Relaxed structures: TaW3S5Te3

In TaW3S5Te3, every W atom was replaced by Nb, Mo, Sn or Re. Each began in the structure of TaW3S5Te3, and the atoms and the lattice relaxed within its symmetry.

TaW3S5Te3 (P3m1), relaxed in SCAN+rVV10 (VASP):
{"group": "P3m1", "cell": {"a": 3.322, "c": 26.105}, "sites": [["S", "1a", 0, 0, 0.1985], ["S", "1a", 0, 0, 0.687], ["S", "1c", "2/3", "1/3", 0.3156], ["S", "1c", "2/3", "1/3", 0.434], ["S", "1c", "2/3", "1/3", 0.8014], ["Ta", "1a", 0, 0, 0.3746], ["Te", "1a", 0, 0, 0.0695], ["Te", "1a", 0, 0, 0.5581], ["Te", "1c", "2/3", "1/3", 0.9303], ["W", "1a", 0, 0, 0.8577], ["W", "1c", "2/3", "1/3", 0.142], ["W", "1c", "2/3", "1/3", 0.6311]]}

TaNb3S5Te3 (P3m1), relaxed in rev-vdW-DF2 (VASP):
{"group": "P3m1", "cell": {"a": 3.455, "c": 25.437}, "sites": [["Nb", "1a", 0, 0, 0.8535], ["Nb", "1c", "2/3", "1/3", 0.1441], ["Nb", "1c", "2/3", "1/3", 0.6364], ["S", "1a", 0, 0, 0.2001], ["S", "1a", 0, 0, 0.6921], ["S", "1c", "2/3", "1/3", 0.3136], ["S", "1c", "2/3", "1/3", 0.4334], ["S", "1c", "2/3", "1/3", 0.7979], ["Ta", "1a", 0, 0, 0.3732], ["Te", "1a", 0, 0, 0.0659], ["Te", "1a", 0, 0, 0.558], ["Te", "1c", "2/3", "1/3", 0.9317]]}

TaNb3S5Te3 (P3m1), relaxed in SCAN+rVV10 (VASP):
{"group": "P3m1", "cell": {"a": 3.447, "c": 25.814}, "sites": [["Nb", "1a", 0, 0, 0.8538], ["Nb", "1c", "2/3", "1/3", 0.1454], ["Nb", "1c", "2/3", "1/3", 0.6348], ["S", "1a", 0, 0, 0.2004], ["S", "1a", 0, 0, 0.6896], ["S", "1c", "2/3", "1/3", 0.315], ["S", "1c", "2/3", "1/3", 0.4314], ["S", "1c", "2/3", "1/3", 0.7991], ["Ta", "1a", 0, 0, 0.3729], ["Te", "1a", 0, 0, 0.0692], ["Te", "1a", 0, 0, 0.5584], ["Te", "1c", "2/3", "1/3", 0.9299]]}

TaMo3S5Te3 (P3m1), relaxed in rev-vdW-DF2 (VASP):
{"group": "P3m1", "cell": {"a": 3.341, "c": 25.828}, "sites": [["Mo", "1a", 0, 0, 0.8584], ["Mo", "1c", "2/3", "1/3", 0.1415], ["Mo", "1c", "2/3", "1/3", 0.631], ["S", "1a", 0, 0, 0.1988], ["S", "1a", 0, 0, 0.6876], ["S", "1c", "2/3", "1/3", 0.3147], ["S", "1c", "2/3", "1/3", 0.4356], ["S", "1c", "2/3", "1/3", 0.8012], ["Ta", "1a", 0, 0, 0.375], ["Te", "1a", 0, 0, 0.0674], ["Te", "1a", 0, 0, 0.5563], ["Te", "1c", "2/3", "1/3", 0.9326]]}

TaMo3S5Te3 (P3m1), relaxed in SCAN+rVV10 (VASP):
{"group": "P3m1", "cell": {"a": 3.327, "c": 26.113}, "sites": [["Mo", "1a", 0, 0, 0.8574], ["Mo", "1c", "2/3", "1/3", 0.1422], ["Mo", "1c", "2/3", "1/3", 0.6315], ["S", "1a", 0, 0, 0.1986], ["S", "1a", 0, 0, 0.6873], ["S", "1c", "2/3", "1/3", 0.3155], ["S", "1c", "2/3", "1/3", 0.4337], ["S", "1c", "2/3", "1/3", 0.8012], ["Ta", "1a", 0, 0, 0.3743], ["Te", "1a", 0, 0, 0.0698], ["Te", "1a", 0, 0, 0.5586], ["Te", "1c", "2/3", "1/3", 0.9299]]}

TaSn3S5Te3 (P3m1), unstable to distortion according to a learned potential, relaxed in rev-vdW-DF2 (VASP):
{"group": "P3m1", "cell": {"a": 3.483, "c": 28.287}, "sites": [["S", "1a", 0, 0, 0.2172], ["S", "1a", 0, 0, 0.6869], ["S", "1c", "2/3", "1/3", 0.3208], ["S", "1c", "2/3", "1/3", 0.4279], ["S", "1c", "2/3", "1/3", 0.7899], ["Sn", "1a", 0, 0, 0.846], ["Sn", "1c", "2/3", "1/3", 0.1614], ["Sn", "1c", "2/3", "1/3", 0.6308], ["Ta", "1a", 0, 0, 0.3741], ["Te", "1a", 0, 0, 0.0575], ["Te", "1a", 0, 0, 0.5371], ["Te", "1c", "2/3", "1/3", 0.9504]]}

TaSn3S5Te3 (P3m1), unstable to distortion according to a learned potential, relaxed in SCAN+rVV10 (VASP):
{"group": "P3m1", "cell": {"a": 3.462, "c": 28.449}, "sites": [["S", "1a", 0, 0, 0.2146], ["S", "1a", 0, 0, 0.6846], ["S", "1c", "2/3", "1/3", 0.323], ["S", "1c", "2/3", "1/3", 0.4285], ["S", "1c", "2/3", "1/3", 0.7917], ["Sn", "1a", 0, 0, 0.8466], ["Sn", "1c", "2/3", "1/3", 0.1599], ["Sn", "1c", "2/3", "1/3", 0.6298], ["Ta", "1a", 0, 0, 0.3754], ["Te", "1a", 0, 0, 0.0554], ["Te", "1a", 0, 0, 0.5389], ["Te", "1c", "2/3", "1/3", 0.9514]]}

TaRe3S5Te3 (P3m1), relaxed in rev-vdW-DF2 (VASP):
{"group": "P3m1", "cell": {"a": 3.289, "c": 25.901}, "sites": [["Re", "1a", 0, 0, 0.8554], ["Re", "1c", "2/3", "1/3", 0.1469], ["Re", "1c", "2/3", "1/3", 0.6283], ["S", "1a", 0, 0, 0.2021], ["S", "1a", 0, 0, 0.6836], ["S", "1c", "2/3", "1/3", 0.3159], ["S", "1c", "2/3", "1/3", 0.4377], ["S", "1c", "2/3", "1/3", 0.8004], ["Ta", "1a", 0, 0, 0.3767], ["Te", "1a", 0, 0, 0.0682], ["Te", "1a", 0, 0, 0.5502], ["Te", "1c", "2/3", "1/3", 0.9345]]}
